HfMoWTiO8 (Pm)

This crystal was modelled from HfW2TiO8 (P2/m; itself made from TiO2 by substitution) by replacing 50% of the W by Mo in an ordered pattern.

Method
PBEsol: plane-wave DFT (VASP), gave the structure
SevenNet-0: machine-learned potential, relaxed for itself
SCAN: meta-GGA DFT (VASP), at the PBEsol geometry

Computing times, on virtual CPUs of a shared server
Method | k-points | One run
PBEsol (VASP) | 6×10×3 | 3.6 min on 6 CPUs
SCAN (VASP) | 6×10×3 | 34 min on 4 CPUs
SevenNet-0 | n/a | under 1 s on 1 CPU
One run is the wall time to compute the 12-atom cell from scratch, at fixed geometry with those k-points, plus any analysis of its bands, orbitals and charges, which differs between methods.

The density of states is a broadened average over interpolated bands, and can be 20% or more from the value at the Fermi level itself. PBEsol often misses the gap of magnetic compounds like this one. The spins were started parallel, and another order may lie lower.

Structure
The crystal is monoclinic (Pm). Its primitive cell in POSCAR format:
HfMoWTiO8
1.0
4.7768 0 0.0036
0 2.9703 0
-0.235 0 9.5812
O Ti Hf Mo W
8 1 1 1 1
Direct
0.2915 0.5 0.391
0.8094 0 0.3483
0.199 0 0.6535
0.704 0.5 0.6013
0.3005 0.5 0.9061
0.7893 0 0.8563
0.2126 0 0.1492
0.7061 0.5 0.1001
0.4987 0 0.9932
0.4947 0 0.503
0.0006 0.5 0.759
0.9936 0.5 0.2391

Properties
Method | Formation energy (eV/atom) | Spin moment per atom (μB) | Volume per atom (Å³) | Density of states within 0.4 eV of E_F (states/eV per atom)
PBEsol | −2.580 | 0.14 | 11.33 | 0.48
SevenNet-0 | n/a | n/a | 12.15 | n/a
SCAN | n/a | 0.25 | n/a | 0.32

It has no band gap in PBEsol, and the states at the Fermi level are mainly Mo d, W d and Ti d.

Stability
At 0 K, SevenNet-0 finds it unstable, with imaginary vibration at the zone centre (down to 37i cm⁻¹).